Relaxed structures: TiSi

The outermost plane of Ti on both faces of a (100) film of TiSi was replaced by Zr, Hf or Ta. The film has 12 atoms in its cell. They relaxed, at the in-plane lattice that an earlier step gave it.

A (100) film of TiSi, about 11 Å thick, with Ta for the outermost Ti, relaxed in PBEsol (VASP):
12
Lattice="3.7873 0 0 0 4.1346 0 0 0 22.1056" pbc="T T F"
Ta 0 0 6.548
Si 1.894 2.067 6.459
Si 1.894 0 8.317
Ti 0 2.067 8.357
Ti 0 0 10.143
Si 1.894 2.067 10.156
Si 1.894 0 11.95
Ti 0 2.067 11.963
Ti 0 0 13.749
Si 1.894 2.067 13.789
Si 1.894 0 15.646
Ta 0 2.067 15.557
